Relaxed structures: GeO2

In GeO2, a fraction x of the Ge atoms was replaced by Si. Every composition used one cell of 12 atoms with 4 of these sites, and the atoms and the lattice relaxed.

SiGe3O8 (P2), relaxed in r2SCAN (VASP):
{"group": "P2", "cell": {"a": 4.256, "b": 5.26, "c": 4.705, "beta": 90.62}, "sites": [["Ge", "1a", 0, 0.8426, 0], ["Ge", "1b", 0, 0.1631, 0.5], ["Ge", "1d", 0.5, 0.6533, 0.5], ["O", "2e", 0.2291, 0.8862, 0.3328], ["O", "2e", 0.2433, 0.1225, 0.8368], ["O", "2e", 0.2719, 0.6052, 0.8342], ["O", "2e", 0.2743, 0.3835, 0.3155], ["Si", "1c", 0.5, 0.3461, 0]]}

Si3GeO8 (P2), relaxed in r2SCAN (VASP):
{"group": "P2", "cell": {"a": 4.134, "b": 5.108, "c": 4.56, "beta": 90.65}, "sites": [["Ge", "1c", 0.5, 0.3421, 0], ["O", "2e", 0.2186, 0.1094, 0.1768], ["O", "2e", 0.2343, 0.8829, 0.6721], ["O", "2e", 0.2634, 0.3848, 0.6556], ["O", "2e", 0.265, 0.6258, 0.174], ["Si", "1a", 0, 0.8467, 0], ["Si", "1b", 0, 0.1484, 0.5], ["Si", "1d", 0.5, 0.657, 0.5]]}

SiO2 (Pbcn), relaxed in r2SCAN (VASP):
{"group": "Pbcn", "cell": {"a": 4.072, "b": 5.031, "c": 4.486}, "sites": [["O", "8d", 0.2311, 0.1179, 0.4195], ["Si", "4c", 0, 0.1523, 0.75]]}
